Tetragonal HoOs2Ge2 from first principles

This crystal was derived from HoRu2Sn2 (I4/mmm; itself made from HoRu2Ge2 by substitution) by replacing Ru by Fe, then replacing Fe by Os, then replacing Sn by Ge.

Method
The geometry is from PBEsol (420 eV cutoff) under symmetry constraints. Single-point runs followed with r2SCAN+rVV10. Values from the machine-learned potential MACE-MPA-0 follow a separate relaxation.

Computing times, on virtual CPUs of a shared Intel Xeon (Granite Rapids) server
Method | k-points | One run
PBEsol | 9×9×9 | 2.2 min on 2 CPUs
r2SCAN+rVV10 | 9×9×9 | 2.4 min on 2 CPUs
MACE-MPA-0 | n/a | under 1 s on 1 CPU
One run is the wall time to compute the 5-atom cell from scratch, at fixed geometry with those k-points, plus any analysis of its bands, orbitals and charges, which differs between methods.

The density of states is a broadened average over interpolated bands, and can be 20% or more from the value at the Fermi level itself. PBEsol: Without U the 4f levels lie too near the Fermi level. r2SCAN+rVV10: Without U the 4f levels lie too near the Fermi level. The spins were started parallel, and another order may lie lower.

Structure
{"space_group": "I4/mmm (No. 139)", "abc_angstrom": [4.184, 4.184, 9.981], "angles": [90, 90, 90], "sites": [["Os", "4d", 0, 0.5, 0.25], ["Ge", "4e", 0, 0, 0.3751], ["Ho", "2a", 0, 0, 0]]}

Stability
At 0 K, MACE-MPA-0 finds no imaginary vibration in a supercell of 40 atoms.

Properties
Property | PBEsol | MACE-MPA-0 | r2SCAN+rVV10
Formation energy (eV/atom) | −0.364 | −0.385 | n/a
Spin moment per atom (μB) | 0.73 | n/a | 0.80
Volume per atom (Å³) | 17.47 | 18.03 | n/a
Bulk modulus (GPa) | n/a | 151 | n/a
Density of states at E_F (states/eV per atom) | 1.34 | n/a | 0.97

It has no band gap in PBEsol, and the states at the Fermi level are mainly Ho f and Os d.